Relaxed structures: Cu2ZnSnS4

A uniaxial stress strained Cu2ZnSnS4 along [110]. Positive strain is tensile. The atoms and the rest of the lattice relaxed, so that the only stress is the imposed one.

Cu2ZnSnS4 (I-42m), relaxed in HSE06 (VASP):
{"group": "I-42m", "cell": {"a": 5.423, "c": 10.932}, "sites": [["Cu", "4d", 0, 0.5, 0.25], ["S", "8i", 0.2454, 0.2454, 0.8698], ["Sn", "2b", 0, 0, 0.5], ["Zn", "2a", 0, 0, 0]]}

Cu2ZnSnS4 (I-42m), relaxed in BEEF-vdW (VASP):
{"group": "I-42m", "cell": {"a": 5.496, "c": 11.053}, "sites": [["Cu", "4d", 0, 0.5, 0.25], ["S", "8i", 0.2431, 0.2431, 0.8678], ["Sn", "2b", 0, 0, 0.5], ["Zn", "2a", 0, 0, 0]]}

Cu2ZnSnS4 (I-42m), relaxed in LDA (SIESTA):
{"group": "I-42m", "cell": {"a": 5.349, "c": 10.718}, "sites": [["Cu", "4d", 0, 0.5, 0.25], ["S", "8i", 0.2397, 0.2397, 0.8644], ["Sn", "2b", 0, 0, 0.5], ["Zn", "2a", 0, 0, 0]]}

Cu2ZnSnS4 (I-42m), +0.75% uniaxial strain along [110], relaxed in HSE06 (VASP):
{"group": "Fmm2", "cell": {"a": 7.672, "b": 7.727, "c": 10.885}, "sites": [["Cu", "8b", 0.25, 0.25, 0.2505], ["S", "8c", 0, 0.2457, 0.13], ["S", "8d", 0.2455, 0, 0.8693], ["Sn", "4a", 0, 0, 0.5002], ["Zn", "4a", 0, 0, 0.0001]]}

Cu2ZnSnS4 (I-42m), +0.75% uniaxial strain along [110], relaxed in PBEsol (VASP):
{"group": "Fmm2", "cell": {"a": 7.601, "b": 7.657, "c": 10.714}, "sites": [["Cu", "8b", 0.25, 0.25, 0.2506], ["S", "8c", 0, 0.2411, 0.1343], ["S", "8d", 0.2411, 0, 0.8649], ["Sn", "4a", 0, 0, 0.5003], ["Zn", "4a", 0, 0, 0.0001]]}

Cu2ZnSnS4 (I-42m), +0.75% uniaxial strain along [110], relaxed in r2SCAN (VASP):
{"group": "Fmm2", "cell": {"a": 7.642, "b": 7.699, "c": 10.801}, "sites": [["Cu", "8b", 0.25, 0.25, 0.2505], ["S", "8c", 0, 0.2427, 0.1325], ["S", "8d", 0.2427, 0, 0.8668], ["Sn", "4a", 0, 0, 0.5003], ["Zn", "4a", 0, 0, 0.0001]]}

Cu2ZnSnS4 (I-42m), +0.75% uniaxial strain along [110], relaxed in BEEF-vdW (VASP):
{"group": "Fmm2", "cell": {"a": 7.774, "b": 7.832, "c": 11.002}, "sites": [["Cu", "8b", 0.25, 0.25, 0.2505], ["S", "8c", 0, 0.2433, 0.1319], ["S", "8d", 0.2433, 0, 0.8673], ["Sn", "4a", 0, 0, 0.5003], ["Zn", "4a", 0, 0, 0.0001]]}

Cu2ZnSnS4 (I-42m), +0.75% uniaxial strain along [110], relaxed in LDA (SIESTA):
{"group": "Fmm2", "cell": {"a": 7.563, "b": 7.621, "c": 10.668}, "sites": [["Cu", "8b", 0.25, 0.25, 0.2506], ["S", "8c", 0, 0.2397, 0.1353], ["S", "8d", 0.2399, 0, 0.8639], ["Sn", "4a", 0, 0, 0.5004], ["Zn", "4a", 0, 0, 0]]}

Cu2ZnSnS4 (I-42m), +1.5% uniaxial strain along [110], relaxed in HSE06 (VASP):
{"group": "Fmm2", "cell": {"a": 7.675, "b": 7.785, "c": 10.837}, "sites": [["Cu", "8b", 0.25, 0.25, 0.2511], ["S", "8c", 0, 0.2459, 0.1297], ["S", "8d", 0.2456, 0, 0.8689], ["Sn", "4a", 0, 0, 0.5005], ["Zn", "4a", 0, 0, 0.0003]]}

Cu2ZnSnS4 (I-42m), +1.5% uniaxial strain along [110], relaxed in PBEsol (VASP):
{"group": "Fmm2", "cell": {"a": 7.602, "b": 7.714, "c": 10.662}, "sites": [["Cu", "8b", 0.25, 0.25, 0.2511], ["S", "8c", 0, 0.2413, 0.134], ["S", "8d", 0.2412, 0, 0.8644], ["Sn", "4a", 0, 0, 0.5006], ["Zn", "4a", 0, 0, 0.0003]]}

Cu2ZnSnS4 (I-42m), +1.5% uniaxial strain along [110], relaxed in r2SCAN (VASP):
{"group": "Fmm2", "cell": {"a": 7.643, "b": 7.756, "c": 10.75}, "sites": [["Cu", "8b", 0.25, 0.25, 0.2511], ["S", "8c", 0, 0.2429, 0.1322], ["S", "8d", 0.2428, 0, 0.8663], ["Sn", "4a", 0, 0, 0.5006], ["Zn", "4a", 0, 0, 0.0002]]}

Cu2ZnSnS4 (I-42m), +1.5% uniaxial strain along [110], relaxed in BEEF-vdW (VASP):
{"group": "Fmm2", "cell": {"a": 7.777, "b": 7.89, "c": 10.951}, "sites": [["Cu", "8b", 0.25, 0.25, 0.251], ["S", "8c", 0, 0.2434, 0.1317], ["S", "8d", 0.2433, 0, 0.8669], ["Sn", "4a", 0, 0, 0.5006], ["Zn", "4a", 0, 0, 0.0001]]}

Cu2ZnSnS4 (I-42m), +1.5% uniaxial strain along [110], relaxed in LDA (SIESTA):
{"group": "Fmm2", "cell": {"a": 7.563, "b": 7.677, "c": 10.617}, "sites": [["Cu", "8b", 0.25, 0.25, 0.2511], ["S", "8c", 0, 0.2399, 0.135], ["S", "8d", 0.24, 0, 0.8634], ["Sn", "4a", 0, 0, 0.5006], ["Zn", "4a", 0, 0, 0.0003]]}

Cu2ZnSnS4 (I-42m), +2.25% uniaxial strain along [110], relaxed in HSE06 (VASP):
{"group": "Fmm2", "cell": {"a": 7.676, "b": 7.842, "c": 10.783}, "sites": [["Cu", "8b", 0.25, 0.25, 0.2516], ["S", "8c", 0, 0.2462, 0.1294], ["S", "8d", 0.2457, 0, 0.8684], ["Sn", "4a", 0, 0, 0.5008], ["Zn", "4a", 0, 0, 0.0004]]}

Cu2ZnSnS4 (I-42m), +2.25% uniaxial strain along [110], relaxed in PBEsol (VASP):
{"group": "Fmm2", "cell": {"a": 7.604, "b": 7.771, "c": 10.609}, "sites": [["Cu", "8b", 0.25, 0.25, 0.2516], ["S", "8c", 0, 0.2414, 0.1338], ["S", "8d", 0.2414, 0, 0.8639], ["Sn", "4a", 0, 0, 0.501], ["Zn", "4a", 0, 0, 0.0004]]}

Cu2ZnSnS4 (I-42m), +2.25% uniaxial strain along [110], relaxed in r2SCAN (VASP):
{"group": "Fmm2", "cell": {"a": 7.645, "b": 7.813, "c": 10.697}, "sites": [["Cu", "8b", 0.25, 0.25, 0.2516], ["S", "8c", 0, 0.243, 0.132], ["S", "8d", 0.2429, 0, 0.8658], ["Sn", "4a", 0, 0, 0.5009], ["Zn", "4a", 0, 0, 0.0003]]}

Cu2ZnSnS4 (I-42m), +2.25% uniaxial strain along [110], relaxed in BEEF-vdW (VASP):
{"group": "Fmm2", "cell": {"a": 7.779, "b": 7.948, "c": 10.9}, "sites": [["Cu", "8b", 0.25, 0.25, 0.2514], ["S", "8c", 0, 0.2435, 0.1315], ["S", "8d", 0.2435, 0, 0.8664], ["Sn", "4a", 0, 0, 0.501], ["Zn", "4a", 0, 0, 0.0002]]}

Cu2ZnSnS4 (I-42m), +2.25% uniaxial strain along [110], relaxed in LDA (SIESTA):
{"group": "Fmm2", "cell": {"a": 7.564, "b": 7.734, "c": 10.565}, "sites": [["Cu", "8b", 0.25, 0.25, 0.2517], ["S", "8c", 0, 0.2401, 0.1348], ["S", "8d", 0.24, 0, 0.8628], ["Sn", "4a", 0, 0, 0.5009], ["Zn", "4a", 0, 0, 0.0005]]}

Cu2ZnSnS4 (I-42m), +2.25% uniaxial strain along [110], other dimensions held, relaxed in HSE06 (VASP):
{"group": "Fmm2", "cell": {"a": 7.669, "b": 7.842, "c": 10.932}, "sites": [["Cu", "8b", 0.25, 0.25, 0.2516], ["S", "8c", 0, 0.2464, 0.1289], ["S", "8d", 0.2458, 0, 0.869], ["Sn", "4a", 0, 0, 0.5008], ["Zn", "4a", 0, 0, 0.0003]]}

Cu2ZnSnS4 (I-42m), +2.25% uniaxial strain along [110], other dimensions held, relaxed in PBEsol (VASP):
{"group": "Fmm2", "cell": {"a": 7.6, "b": 7.771, "c": 10.766}, "sites": [["Cu", "8b", 0.25, 0.25, 0.2516], ["S", "8c", 0, 0.2416, 0.1335], ["S", "8d", 0.2415, 0, 0.8643], ["Sn", "4a", 0, 0, 0.5009], ["Zn", "4a", 0, 0, 0.0004]]}

Cu2ZnSnS4 (I-42m), +2.25% uniaxial strain along [110], other dimensions held, relaxed in r2SCAN (VASP):
{"group": "Fmm2", "cell": {"a": 7.641, "b": 7.813, "c": 10.854}, "sites": [["Cu", "8b", 0.25, 0.25, 0.2515], ["S", "8c", 0, 0.2433, 0.1316], ["S", "8d", 0.2431, 0, 0.8663], ["Sn", "4a", 0, 0, 0.5009], ["Zn", "4a", 0, 0, 0.0005]]}

Cu2ZnSnS4 (I-42m), +2.25% uniaxial strain along [110], other dimensions held, relaxed in BEEF-vdW (VASP):
{"group": "Fmm2", "cell": {"a": 7.773, "b": 7.948, "c": 11.053}, "sites": [["Cu", "8b", 0.25, 0.25, 0.2514], ["S", "8c", 0, 0.2437, 0.1311], ["S", "8d", 0.2436, 0, 0.8669], ["Sn", "4a", 0, 0, 0.501], ["Zn", "4a", 0, 0, 0.0002]]}

Cu2ZnSnS4 (I-42m), +2.25% uniaxial strain along [110], other dimensions held, relaxed in LDA (SIESTA):
{"group": "Fmm2", "cell": {"a": 7.564, "b": 7.734, "c": 10.718}, "sites": [["Cu", "8b", 0.25, 0.25, 0.2516], ["S", "8c", 0, 0.2402, 0.1345], ["S", "8d", 0.2402, 0, 0.8632], ["Sn", "4a", 0, 0, 0.5009], ["Zn", "4a", 0, 0, 0.0004]]}
